Relaxed structures: ScNiC2

In ScNiC2, every Sc atom was replaced by Mg, Ti, Lu or Hf. Each began in the structure of ScNiC2, and the atoms and the lattice relaxed within its symmetry.

ScNiC2 (P4/nmm), relaxed in r2SCAN (our DFT code):
{"group": "P4/nmm", "origin": 2, "cell": {"a": 3.347, "c": 7.254}, "sites": [["C", "2c", 0.25, 0.25, 0.1643], ["C", "2c", 0.25, 0.25, 0.3533], ["Ni", "2a", 0.25, 0.75, 0], ["Sc", "2c", 0.25, 0.25, 0.6571]]}

ScNiC2 (P4/nmm), relaxed in PBEsol (our DFT code):
{"group": "P4/nmm", "origin": 2, "cell": {"a": 3.329, "c": 7.191}, "sites": [["C", "2c", 0.25, 0.25, 0.1632], ["C", "2c", 0.25, 0.25, 0.3544], ["Ni", "2a", 0.25, 0.75, 0], ["Sc", "2c", 0.25, 0.25, 0.6581]]}

ScNiC2 (P4/nmm), relaxed in rev-vdW-DF2 (VASP):
{"group": "P4/nmm", "origin": 2, "cell": {"a": 3.354, "c": 7.237}, "sites": [["C", "2c", 0.25, 0.25, 0.1645], ["C", "2c", 0.25, 0.25, 0.3543], ["Ni", "2a", 0.25, 0.75, 0], ["Sc", "2c", 0.25, 0.25, 0.6579]]}

ScNiC2 (P4/nmm), relaxed in vdW-DF3-opt1 (Quantum ESPRESSO):
{"group": "P4/nmm", "origin": 2, "cell": {"a": 3.337, "c": 7.211}, "sites": [["C", "2c", 0.25, 0.25, 0.1637], ["C", "2c", 0.25, 0.25, 0.3546], ["Ni", "2a", 0.25, 0.75, 0], ["Sc", "2c", 0.25, 0.25, 0.6582]]}

ScNiC2 (P4/nmm), relaxed in HSE06 (our DFT code):
{"group": "P4/nmm", "origin": 2, "cell": {"a": 3.345, "c": 7.214}, "sites": [["C", "2c", 0.25, 0.25, 0.1655], ["C", "2c", 0.25, 0.25, 0.3538], ["Ni", "2a", 0.25, 0.75, 0], ["Sc", "2c", 0.25, 0.25, 0.6585]]}

ScNiC2 (P4/nmm), relaxed in WC (SIESTA):
{"group": "P4/nmm", "origin": 2, "cell": {"a": 3.332, "c": 7.244}, "sites": [["C", "2c", 0.25, 0.25, 0.1629], ["C", "2c", 0.25, 0.25, 0.356], ["Ni", "2a", 0.25, 0.75, 0], ["Sc", "2c", 0.25, 0.25, 0.6574]]}

MgNiC2 (P4/nmm), relaxed in PBEsol (our DFT code):
{"group": "P4/nmm", "origin": 2, "cell": {"a": 3.344, "c": 7.296}, "sites": [["C", "2c", 0.25, 0.25, 0.1534], ["C", "2c", 0.25, 0.25, 0.3363], ["Mg", "2c", 0.25, 0.25, 0.6428], ["Ni", "2a", 0.25, 0.75, 0]]}

MgNiC2 (P4/nmm), relaxed in HSE06 (our DFT code):
{"group": "P4/nmm", "origin": 2, "cell": {"a": 3.376, "c": 7.192}, "sites": [["C", "2c", 0.25, 0.25, 0.1567], ["C", "2c", 0.25, 0.25, 0.3388], ["Mg", "2c", 0.25, 0.25, 0.6491], ["Ni", "2a", 0.25, 0.75, 0]]}

TiNiC2 (P4/nmm), relaxed in PBEsol (our DFT code):
{"group": "P4/nmm", "origin": 2, "cell": {"a": 3.226, "c": 7.024}, "sites": [["C", "2c", 0.25, 0.25, 0.1667], ["C", "2c", 0.25, 0.25, 0.3641], ["Ni", "2a", 0.25, 0.75, 0], ["Ti", "2c", 0.25, 0.25, 0.6496]]}

TiNiC2 (P4/nmm), relaxed in HSE06 (our DFT code):
{"group": "P4/nmm", "origin": 2, "cell": {"a": 3.233, "c": 7.016}, "sites": [["C", "2c", 0.25, 0.25, 0.1678], ["C", "2c", 0.25, 0.25, 0.3636], ["Ni", "2a", 0.25, 0.75, 0], ["Ti", "2c", 0.25, 0.25, 0.6478]]}

LuNiC2 (P4/nmm), relaxed in r2SCAN (our DFT code):
{"group": "P4/nmm", "origin": 2, "cell": {"a": 3.438, "c": 7.35}, "sites": [["C", "2c", 0.25, 0.25, 0.1607], ["C", "2c", 0.25, 0.25, 0.3489], ["Lu", "2c", 0.25, 0.25, 0.6638], ["Ni", "2a", 0.25, 0.75, 0]]}

LuNiC2 (P4/nmm), relaxed in PBEsol (our DFT code):
{"group": "P4/nmm", "origin": 2, "cell": {"a": 3.418, "c": 7.287}, "sites": [["C", "2c", 0.25, 0.25, 0.159], ["C", "2c", 0.25, 0.25, 0.3492], ["Lu", "2c", 0.25, 0.25, 0.6642], ["Ni", "2a", 0.25, 0.75, 0]]}

LuNiC2 (P4/nmm), relaxed in HSE06 (our DFT code):
{"group": "P4/nmm", "origin": 2, "cell": {"a": 3.454, "c": 7.329}, "sites": [["C", "2c", 0.25, 0.25, 0.1614], ["C", "2c", 0.25, 0.25, 0.3478], ["Lu", "2c", 0.25, 0.25, 0.6656], ["Ni", "2a", 0.25, 0.75, 0]]}

HfNiC2 (P4/nmm), relaxed in PBEsol (our DFT code):
{"group": "P4/nmm", "origin": 2, "cell": {"a": 3.321, "c": 7.166}, "sites": [["C", "2c", 0.25, 0.25, 0.1631], ["C", "2c", 0.25, 0.25, 0.3605], ["Hf", "2c", 0.25, 0.25, 0.6624], ["Ni", "2a", 0.25, 0.75, 0]]}

HfNiC2 (P4/nmm), relaxed in rev-vdW-DF2 (VASP):
{"group": "P4/nmm", "origin": 2, "cell": {"a": 3.338, "c": 7.205}, "sites": [["C", "2c", 0.25, 0.25, 0.1645], ["C", "2c", 0.25, 0.25, 0.3611], ["Hf", "2c", 0.25, 0.25, 0.6624], ["Ni", "2a", 0.25, 0.75, 0]]}

HfNiC2 (P4/nmm), relaxed in vdW-DF3-opt1 (Quantum ESPRESSO):
{"group": "P4/nmm", "origin": 2, "cell": {"a": 3.331, "c": 7.183}, "sites": [["C", "2c", 0.25, 0.25, 0.1632], ["C", "2c", 0.25, 0.25, 0.3607], ["Hf", "2c", 0.25, 0.25, 0.6624], ["Ni", "2a", 0.25, 0.75, 0]]}

HfNiC2 (P4/nmm), relaxed in HSE06 (our DFT code):
{"group": "P4/nmm", "origin": 2, "cell": {"a": 3.337, "c": 7.175}, "sites": [["C", "2c", 0.25, 0.25, 0.1645], ["C", "2c", 0.25, 0.25, 0.3597], ["Hf", "2c", 0.25, 0.25, 0.6616], ["Ni", "2a", 0.25, 0.75, 0]]}

HfNiC2 (P4/nmm), relaxed in WC (SIESTA):
{"group": "P4/nmm", "origin": 2, "cell": {"a": 3.323, "c": 7.207}, "sites": [["C", "2c", 0.25, 0.25, 0.1631], ["C", "2c", 0.25, 0.25, 0.3622], ["Hf", "2c", 0.25, 0.25, 0.6628], ["Ni", "2a", 0.25, 0.75, 0]]}

LuNiC2 (P4/nmm), held on the lattice of ScNiC2, relaxed in r2SCAN (our DFT code):
{"group": "P4/nmm", "origin": 2, "cell": {"a": 3.347, "c": 7.254}, "sites": [["C", "2c", 0.25, 0.25, 0.1621], ["C", "2c", 0.25, 0.25, 0.3519], ["Lu", "2c", 0.25, 0.25, 0.6653], ["Ni", "2a", 0.25, 0.75, 0]]}

LuNiC2 (P4/nmm), held on the lattice of ScNiC2, relaxed in PBEsol (our DFT code):
{"group": "P4/nmm", "origin": 2, "cell": {"a": 3.329, "c": 7.191}, "sites": [["C", "2c", 0.25, 0.25, 0.1607], ["C", "2c", 0.25, 0.25, 0.3526], ["Lu", "2c", 0.25, 0.25, 0.6658], ["Ni", "2a", 0.25, 0.75, 0]]}

LuNiC2 (P4/nmm), held on the lattice of ScNiC2, relaxed in HSE06 (our DFT code):
{"group": "P4/nmm", "origin": 2, "cell": {"a": 3.345, "c": 7.214}, "sites": [["C", "2c", 0.25, 0.25, 0.1628], ["C", "2c", 0.25, 0.25, 0.3514], ["Lu", "2c", 0.25, 0.25, 0.6672], ["Ni", "2a", 0.25, 0.75, 0]]}
